Relaxed structures: AuAg3

Films of AuAg3 with (001) faces were cut to different thicknesses. Each has the bulk's composition, and bare surfaces. Indices refer to the conventional cell of the ordered crystal (Cmcm). On the hexagonal axes of the simpler crystal in which Ag and Au aren't told apart, (001) is of the type {0001}. The in-plane lattice was held at the bulk's, and all atoms relaxed.

The (001) surface of AuAg3 (Cmcm), 4.7 Å film, relaxed in r2SCAN (VASP):
8
Lattice="5.8039 0 0 -2.9019 5.0289 0 0 0 15.3565" pbc="T T F"
Ag 0 0.849 6.441
Au 2.902 0.861 6.463
Ag -1.453 3.363 6.46
Ag 1.453 3.363 6.46
Ag 1.449 1.666 8.896
Ag 4.355 1.666 8.896
Au 0 4.168 8.894
Ag 2.902 4.18 8.915

The (001) surface of AuAg3 (Cmcm), 4.7 Å film, relaxed in PBEsol (GPAW):
8
Lattice="5.7327 0 0 -2.8664 4.9753 0 0 0 15.3565" pbc="T T F"
Ag 0 0.836 6.467
Au 2.866 0.846 6.476
Ag -1.436 3.323 6.476
Ag 1.436 3.323 6.476
Ag 1.43 1.653 8.88
Ag 4.302 1.653 8.88
Au 0 4.13 8.88
Ag 2.866 4.14 8.889

The (001) surface of AuAg3 (Cmcm), 7.1 Å film, relaxed in r2SCAN (VASP):
12
Lattice="5.8039 0 0 -2.9019 5.0289 0 0 0 17.7129" pbc="T T F"
Ag 0 0.842 6.431
Au 2.902 0.857 6.481
Ag -1.454 3.357 6.461
Ag 1.454 3.357 6.461
Ag 1.441 1.668 8.856
Ag 4.363 1.668 8.856
Au 0 4.152 8.856
Ag 2.902 4.191 8.856
Au 2.902 0.857 11.232
Ag 0 0.842 11.282
Ag -1.454 3.357 11.252
Ag 1.454 3.357 11.252

The (001) surface of AuAg3 (Cmcm), 7.1 Å film, relaxed in PBEsol (GPAW):
12
Lattice="5.7327 0 0 -2.8664 4.9753 0 0 0 17.7129" pbc="T T F"
Ag 0 0.83 6.475
Au 2.866 0.844 6.505
Ag -1.437 3.318 6.49
Ag 1.437 3.318 6.49
Ag 1.424 1.656 8.856
Ag 4.309 1.656 8.856
Au 0 4.12 8.856
Ag 2.866 4.148 8.856
Ag 0 0.83 11.238
Au 2.866 0.844 11.208
Ag -1.437 3.318 11.223
Ag 1.437 3.318 11.223

The (001) surface of AuAg3 (Cmcm), 9.4 Å film, relaxed in PBEsol (GPAW):
16
Lattice="5.7327 0 0 -2.8664 4.9753 0 0 0 20.0694" pbc="T T F"
Ag 0 0.836 6.51
Au 2.866 0.851 6.533
Ag -1.438 3.324 6.524
Ag 1.438 3.324 6.524
Ag 1.426 1.658 8.867
Ag 4.307 1.658 8.867
Au 0 4.126 8.873
Ag 2.866 4.149 8.866
Ag 0 0.826 11.203
Au 2.866 0.849 11.196
Ag -1.441 3.317 11.202
Ag 1.441 3.317 11.202
Ag 1.429 1.651 13.545
Ag 4.304 1.651 13.545
Au 0 4.124 13.536
Ag 2.866 4.14 13.559
